Crystal record: Hf2TiNbO8 (P1)

Hf2TiNbO8 was modelled from HfTiO4 (P21; itself made from HfO2 by substitution) by replacing 50% of the Ti by Zr in an ordered pattern, then replacing Zr by Nb.

Method
PBEsol: plane-wave DFT (VASP), gave the structure
SevenNet-0: machine-learned potential, relaxed for itself

Computing times, on virtual CPUs of a shared server
Method | k-points | One run
PBEsol (VASP) | 7×7×7 | 5.2 min on 12 CPUs
r2SCAN (VASP) | 7×7×7 | 4.9 min on 16 CPUs
SevenNet-0 | n/a | under 1 s on 1 CPU
One run is the wall time to compute the 12-atom cell from scratch, at fixed geometry with those k-points, plus any analysis of its bands, orbitals and charges, which differs between methods.

PBEsol often misses the gap of magnetic compounds like this one. The spins were started parallel, and another order may lie lower.

Properties
Property | PBEsol | SevenNet-0
Formation energy (eV/atom) | −3.274 | −3.144
Spin moment per atom (μB) | 0.08 | n/a
Volume per atom (Å³) | 10.74 | 11.15
Bulk modulus (GPa) | n/a | 154

It has no band gap in PBEsol, and the states at the Fermi level are mainly Ti d and Nb d.

Stability
At 0 K, SevenNet-0 finds no imaginary vibration at the zone centre.

Structure
The crystal is triclinic, P1 (No. 1), with a = 4.994 Å, b = 5.079 Å, c = 5.166 Å, α = 90.0°, β = 79.7°, γ = 89.7°. Its sites are O (0.448, 0.256, 0.264), (0.551, 0.756, 0.737), (0.565, 0.736, 0.229), (0.444, 0.239, 0.775), (0.057, 0.669, 0.915), (0.937, 0.167, 0.080), (0.921, 0.346, 0.592), (0.082, 0.847, 0.403); Nb (0.724, 0.451, 0.960); Ti (0.271, 0.949, 0.045); Hf (0.281, 0.544, 0.543), (0.718, 0.039, 0.457).